Relaxed structures: Ca6Cu2AuBi3

In Ca6Cu2AuBi3, every Ca atom was replaced by Mg, Sr or Ba. Each began in the structure of Ca6Cu2AuBi3, and the atoms and the lattice relaxed within its symmetry.

Ca6Cu2AuBi3 (Immm), relaxed in BEEF-vdW (VASP):
{"group": "Immm", "cell": {"a": 5.423, "b": 7.674, "c": 16.279}, "sites": [["Au", "2a", 0, 0, 0], ["Bi", "2d", 0, 0.5, 0], ["Bi", "4j", 0, 0.5, 0.3312], ["Ca", "4h", 0, 0.2505, 0.5], ["Ca", "8l", 0, 0.2497, 0.1663], ["Cu", "4i", 0, 0, 0.3342]]}

Ca6Cu2AuBi3 (Immm), relaxed in HSE06 (our DFT code):
{"group": "Immm", "cell": {"a": 5.364, "b": 7.589, "c": 16.097}, "sites": [["Au", "2a", 0, 0, 0], ["Bi", "2d", 0, 0.5, 0], ["Bi", "4j", 0, 0.5, 0.331], ["Ca", "4h", 0, 0.2517, 0.5], ["Ca", "8l", 0, 0.2492, 0.1659], ["Cu", "4i", 0, 0, 0.334]]}

Ca6Cu2AuBi3 (Immm), relaxed in HISS (our DFT code):
{"group": "Immm", "cell": {"a": 5.372, "b": 7.601, "c": 16.121}, "sites": [["Au", "2a", 0, 0, 0], ["Bi", "2d", 0, 0.5, 0], ["Bi", "4j", 0, 0.5, 0.331], ["Ca", "4h", 0, 0.2517, 0.5], ["Ca", "8l", 0, 0.2491, 0.1658], ["Cu", "4i", 0, 0, 0.334]]}

Ca6Cu2AuBi3 (Immm), relaxed in rev-vdW-DF2 (CP2K):
{"group": "Immm", "cell": {"a": 5.351, "b": 7.57, "c": 16.067}, "sites": [["Au", "2a", 0, 0, 0], ["Bi", "2d", 0, 0.5, 0], ["Bi", "4j", 0, 0.5, 0.331], ["Ca", "4h", 0, 0.2515, 0.5], ["Ca", "8l", 0, 0.2493, 0.1659], ["Cu", "4i", 0, 0, 0.3322]]}

Mg6Cu2AuBi3 (Immm), unstable to distortion according to a learned potential, relaxed in PBEsol (our DFT code):
{"group": "Immm", "cell": {"a": 4.148, "b": 8.059, "c": 15.583}, "sites": [["Au", "2a", 0, 0, 0], ["Bi", "2d", 0, 0.5, 0], ["Bi", "4j", 0, 0.5, 0.2552], ["Cu", "4i", 0, 0, 0.3696], ["Mg", "4h", 0, 0.2829, 0.5], ["Mg", "8l", 0, 0.2047, 0.1479]]}

Mg6Cu2AuBi3 (Immm), unstable to distortion according to a learned potential, relaxed in BEEF-vdW (VASP):
{"group": "Immm", "cell": {"a": 4.28, "b": 8.129, "c": 15.895}, "sites": [["Au", "2a", 0, 0, 0], ["Bi", "2d", 0, 0.5, 0], ["Bi", "4j", 0, 0.5, 0.2651], ["Cu", "4i", 0, 0, 0.368], ["Mg", "4h", 0, 0.2819, 0.5], ["Mg", "8l", 0, 0.2147, 0.1474]]}

Mg6Cu2AuBi3 (Immm), unstable to distortion according to a learned potential, relaxed in HSE06 (our DFT code):
{"group": "Immm", "cell": {"a": 4.199, "b": 8.052, "c": 15.859}, "sites": [["Au", "2a", 0, 0, 0], ["Bi", "2d", 0, 0.5, 0], ["Bi", "4j", 0, 0.5, 0.255], ["Cu", "4i", 0, 0, 0.3685], ["Mg", "4h", 0, 0.284, 0.5], ["Mg", "8l", 0, 0.2019, 0.1491]]}

Mg6Cu2AuBi3 (Immm), unstable to distortion according to a learned potential, relaxed in HISS (our DFT code):
{"group": "Immm", "cell": {"a": 4.191, "b": 8.035, "c": 15.932}, "sites": [["Au", "2a", 0, 0, 0], ["Bi", "2d", 0, 0.5, 0], ["Bi", "4j", 0, 0.5, 0.2538], ["Cu", "4i", 0, 0, 0.3683], ["Mg", "4h", 0, 0.284, 0.5], ["Mg", "8l", 0, 0.2005, 0.1498]]}

Sr6Cu2AuBi3 (Immm), relaxed in PBEsol (our DFT code):
{"group": "Immm", "cell": {"a": 5.535, "b": 7.833, "c": 16.627}, "sites": [["Au", "2a", 0, 0, 0], ["Bi", "2d", 0, 0.5, 0], ["Bi", "4j", 0, 0.5, 0.3319], ["Cu", "4i", 0, 0, 0.3337], ["Sr", "4h", 0, 0.2511, 0.5], ["Sr", "8l", 0, 0.2497, 0.1662]]}

Sr6Cu2AuBi3 (Immm), relaxed in BEEF-vdW (VASP):
{"group": "Immm", "cell": {"a": 5.706, "b": 8.072, "c": 17.133}, "sites": [["Au", "2a", 0, 0, 0], ["Bi", "2d", 0, 0.5, 0], ["Bi", "4j", 0, 0.5, 0.332], ["Cu", "4i", 0, 0, 0.3341], ["Sr", "4h", 0, 0.2505, 0.5], ["Sr", "8l", 0, 0.2498, 0.1664]]}

Sr6Cu2AuBi3 (Immm), relaxed in HSE06 (our DFT code):
{"group": "Immm", "cell": {"a": 5.642, "b": 7.981, "c": 16.937}, "sites": [["Au", "2a", 0, 0, 0], ["Bi", "2d", 0, 0.5, 0], ["Bi", "4j", 0, 0.5, 0.332], ["Cu", "4i", 0, 0, 0.3337], ["Sr", "4h", 0, 0.2512, 0.5], ["Sr", "8l", 0, 0.2495, 0.1661]]}

Sr6Cu2AuBi3 (Immm), relaxed in HISS (our DFT code):
{"group": "Immm", "cell": {"a": 5.642, "b": 7.98, "c": 16.936}, "sites": [["Au", "2a", 0, 0, 0], ["Bi", "2d", 0, 0.5, 0], ["Bi", "4j", 0, 0.5, 0.332], ["Cu", "4i", 0, 0, 0.3337], ["Sr", "4h", 0, 0.2513, 0.5], ["Sr", "8l", 0, 0.2494, 0.1661]]}

Sr6Cu2AuBi3 (Immm), relaxed in rev-vdW-DF2 (CP2K):
{"group": "Immm", "cell": {"a": 5.637, "b": 7.978, "c": 16.936}, "sites": [["Au", "2a", 0, 0, 0], ["Bi", "2d", 0, 0.5, 0], ["Bi", "4j", 0, 0.5, 0.3317], ["Cu", "4i", 0, 0, 0.3355], ["Sr", "4h", 0, 0.2515, 0.5], ["Sr", "8l", 0, 0.2495, 0.166]]}

Ba6Cu2AuBi3 (Immm), relaxed in PBEsol (our DFT code):
{"group": "Immm", "cell": {"a": 5.783, "b": 8.183, "c": 17.367}, "sites": [["Au", "2a", 0, 0, 0], ["Ba", "4h", 0, 0.251, 0.5], ["Ba", "8l", 0, 0.2497, 0.1663], ["Bi", "2d", 0, 0.5, 0], ["Bi", "4j", 0, 0.5, 0.3322], ["Cu", "4i", 0, 0, 0.3337]]}

Ba6Cu2AuBi3 (Immm), relaxed in BEEF-vdW (VASP):
{"group": "Immm", "cell": {"a": 5.964, "b": 8.436, "c": 17.906}, "sites": [["Au", "2a", 0, 0, 0], ["Ba", "4h", 0, 0.2504, 0.5], ["Ba", "8l", 0, 0.2499, 0.1665], ["Bi", "2d", 0, 0.5, 0], ["Bi", "4j", 0, 0.5, 0.3324], ["Cu", "4i", 0, 0, 0.334]]}

Ba6Cu2AuBi3 (Immm), relaxed in HSE06 (our DFT code):
{"group": "Immm", "cell": {"a": 5.911, "b": 8.362, "c": 17.744}, "sites": [["Au", "2a", 0, 0, 0], ["Ba", "4h", 0, 0.2511, 0.5], ["Ba", "8l", 0, 0.2496, 0.1662], ["Bi", "2d", 0, 0.5, 0], ["Bi", "4j", 0, 0.5, 0.3323], ["Cu", "4i", 0, 0, 0.3338]]}

Ba6Cu2AuBi3 (Immm), relaxed in HISS (our DFT code):
{"group": "Immm", "cell": {"a": 5.91, "b": 8.359, "c": 17.739}, "sites": [["Au", "2a", 0, 0, 0], ["Ba", "4h", 0, 0.2512, 0.5], ["Ba", "8l", 0, 0.2495, 0.1661], ["Bi", "2d", 0, 0.5, 0], ["Bi", "4j", 0, 0.5, 0.3323], ["Cu", "4i", 0, 0, 0.3338]]}

Ba6Cu2AuBi3 (Immm), relaxed in rev-vdW-DF2 (CP2K):
{"group": "Immm", "cell": {"a": 5.926, "b": 8.389, "c": 17.808}, "sites": [["Au", "2a", 0, 0, 0], ["Ba", "4h", 0, 0.2511, 0.5], ["Ba", "8l", 0, 0.2497, 0.1662], ["Bi", "2d", 0, 0.5, 0], ["Bi", "4j", 0, 0.5, 0.3322], ["Cu", "4i", 0, 0, 0.3357]]}

Sr6Cu2AuBi3 (Immm), held on the lattice of Ca6Cu2AuBi3, relaxed in r2SCAN (our DFT code):
{"group": "Immm", "cell": {"a": 5.325, "b": 7.542, "c": 15.995}, "sites": [["Au", "2a", 0, 0, 0], ["Bi", "2d", 0, 0.5, 0], ["Bi", "4j", 0, 0.5, 0.3321], ["Cu", "4i", 0, 0, 0.3333], ["Sr", "4h", 0, 0.2497, 0.5], ["Sr", "8l", 0, 0.2504, 0.1667]]}

Sr6Cu2AuBi3 (Immm), held on the lattice of Ca6Cu2AuBi3, relaxed in PBEsol (our DFT code):
{"group": "Immm", "cell": {"a": 5.261, "b": 7.451, "c": 15.803}, "sites": [["Au", "2a", 0, 0, 0], ["Bi", "2d", 0, 0.5, 0], ["Bi", "4j", 0, 0.5, 0.3323], ["Cu", "4i", 0, 0, 0.3331], ["Sr", "4h", 0, 0.2496, 0.5], ["Sr", "8l", 0, 0.2505, 0.1668]]}

Sr6Cu2AuBi3 (Immm), held on the lattice of Ca6Cu2AuBi3, relaxed in BEEF-vdW (VASP):
{"group": "Immm", "cell": {"a": 5.423, "b": 7.673, "c": 16.287}, "sites": [["Au", "2a", 0, 0, 0], ["Bi", "2d", 0, 0.5, 0], ["Bi", "4j", 0, 0.5, 0.3324], ["Cu", "4i", 0, 0, 0.3334], ["Sr", "4h", 0, 0.2493, 0.5], ["Sr", "8l", 0, 0.2505, 0.1669]]}

Sr6Cu2AuBi3 (Immm), held on the lattice of Ca6Cu2AuBi3, relaxed in HSE06 (our DFT code):
{"group": "Immm", "cell": {"a": 5.363, "b": 7.59, "c": 16.103}, "sites": [["Au", "2a", 0, 0, 0], ["Bi", "2d", 0, 0.5, 0], ["Bi", "4j", 0, 0.5, 0.3321], ["Cu", "4i", 0, 0, 0.3332], ["Sr", "4h", 0, 0.25, 0.5], ["Sr", "8l", 0, 0.2502, 0.1666]]}

Sr6Cu2AuBi3 (Immm), held on the lattice of Ca6Cu2AuBi3, relaxed in HISS (our DFT code):
{"group": "Immm", "cell": {"a": 5.372, "b": 7.599, "c": 16.129}, "sites": [["Au", "2a", 0, 0, 0], ["Bi", "2d", 0, 0.5, 0], ["Bi", "4j", 0, 0.5, 0.3321], ["Cu", "4i", 0, 0, 0.3332], ["Sr", "4h", 0, 0.2502, 0.5], ["Sr", "8l", 0, 0.2501, 0.1665]]}

Sr6Cu2AuBi3 (Immm), held on the lattice of Ca6Cu2AuBi3, relaxed in rev-vdW-DF2 (CP2K):
{"group": "Immm", "cell": {"a": 5.351, "b": 7.574, "c": 16.067}, "sites": [["Au", "2a", 0, 0, 0], ["Bi", "2d", 0, 0.5, 0], ["Bi", "4j", 0, 0.5, 0.3321], ["Cu", "4i", 0, 0, 0.3327], ["Sr", "4h", 0, 0.2499, 0.5], ["Sr", "8l", 0, 0.2502, 0.1666]]}
